Na2CdSnSe3S (P1)

This crystal was derived from Na2CdSnS4 (C2) by replacing 75% of the S by Se in an ordered pattern.

How was it computed?
We optimised the atoms and lattice with plane-wave r2SCAN in our DFT code. We then ran the hybrid HSE06 (VASP) on the result. For comparison we relaxed it with PBEsol (our DFT code).

Computing times, on virtual CPUs of a shared AMD EPYC server
Method | k-points | One run
r2SCAN (our DFT code) | 5×5×5 | 2.5 min on 1 CPU
PBEsol (our DFT code) | 5×5×5 | 94 s on 1 CPU
r2SCAN+D3(BJ) (our DFT code) | 5×5×5 | 88 s on 1 CPU
HSE06 (VASP) | 3×3×3 | not given
DSH (VASP) | 3×3×3 | not given
One run is the wall time to compute the 8-atom cell from scratch, at fixed geometry with those k-points, plus any analysis of its bands, orbitals and charges, which differs between methods. One run of DSH (VASP) leaves out the run for its permittivity.

The formation energy's elemental references include the S8 molecule.

Where are the atoms?
The crystal is triclinic (P1). Its primitive cell in extended XYZ format, in Å:
8
Lattice="-0.0096 5.3224 4.7326 0.0506 -5.2656 4.6652 4.7252 -0.0534 -4.6784" pbc="T T T"
Na 0.097 -0.004 0.008
Na 2.367 2.83 2.461
Se 2.278 -1.162 4.435
Se 4.486 1.4 -2.249
Se 0.221 1.477 6.948
S 2.512 -1.246 0.26
Cd 4.687 0.05 0.02
Sn 2.391 -2.526 2.301

What is known of its stability?
At 0 K, r2SCAN finds no imaginary vibration at the zone centre.

What does the calculation predict?
Band gap (eV): r2SCAN gives 1.98, HSE06 gives 2.48, PBEsol gives 1.43
Formation energy (eV/atom): r2SCAN gives −0.907, PBEsol gives −0.721
Volume per atom (Å³): r2SCAN gives 29.51, PBEsol gives 28.98
Mean static permittivity: r2SCAN gives 7.8, PBEsol gives 8.7
Bulk modulus (GPa): PBEsol gives 24
Harmonic-mean electron mass (m_e): r2SCAN gives 0.279, PBEsol gives 0.229

In r2SCAN the gap is direct; the valence edge is mainly Se p. The hybrid DSH in the program VASP disagrees on the band gap, giving 3.23 eV. VdW-DF3-opt1 in the program Quantum ESPRESSO has no result, as its relaxation didn't settle in 14 steps.